Computed properties of HfNb3O8 (Cm)

This crystal was modelled from HfTi3O8 (Cm; itself made from TiO2 by substitution) by replacing Ti by Nb.

We optimised the atoms and lattice with plane-wave PBEsol in VASP, keeping the symmetry. For comparison we relaxed it with the machine-learned potential PET-OMat-S.

Computing times, on virtual CPUs of a shared server
Method | k-points | One run
PBEsol (VASP) | 9×9×5 | 4.1 min on 6 CPUs
r2SCAN (VASP) | 9×9×5 | 4.5 min on 16 CPUs
PET-OMat-S | n/a | under 1 s on 1 CPU
One run is the wall time to compute the 12-atom cell from scratch, at fixed geometry with those k-points, plus any analysis of its bands, orbitals and charges, which differs between methods.

A machine-learned potential finds that this structure, once disturbed, distorts and gains at least 7 meV per atom. The density of states is a broadened average over interpolated bands, and can be 20% or more from the value at the Fermi level itself. The orbitals' densities at the program's own Fermi level add up to more than the PBEsol density of states. Two such values in three are over 10% too low, and some by half.

Formation energy (eV/atom): PBEsol gives −2.806
Volume per atom (Å³): PBEsol gives 13.29, PET-OMat-S gives 14.17
Density of states within 0.4 eV of E_F (states/eV per atom): PBEsol gives 0.39

It has no band gap in PBEsol, and the states at the Fermi level are mainly Nb d.

At 0 K, PET-OMat-S finds almost no stiffness against one strain.

Monoclinic, Cm (No. 8), with a = 12.096 Å, b = 4.078 Å, c = 6.703 Å, β = 105.3°
O 2a (0.9340, 0, 0.622), 2a (0.3910, 0, 0.294), 2a (0.8445, 0, 0.994), 2a (0.0667, 0, 0.379), 2a (0.2737, 0, 0.658), 2a (0.1440, 0, 0.998), 2a (0.7345, 0, 0.356), 2a (0.6097, 0, 0.698)
Nb 2a (0.8986, 0, 0.294), 2a (0.7822, 0, 0.708), 2a (0.1058, 0, 0.707)
Hf 2a (0.2152, 0, 0.292)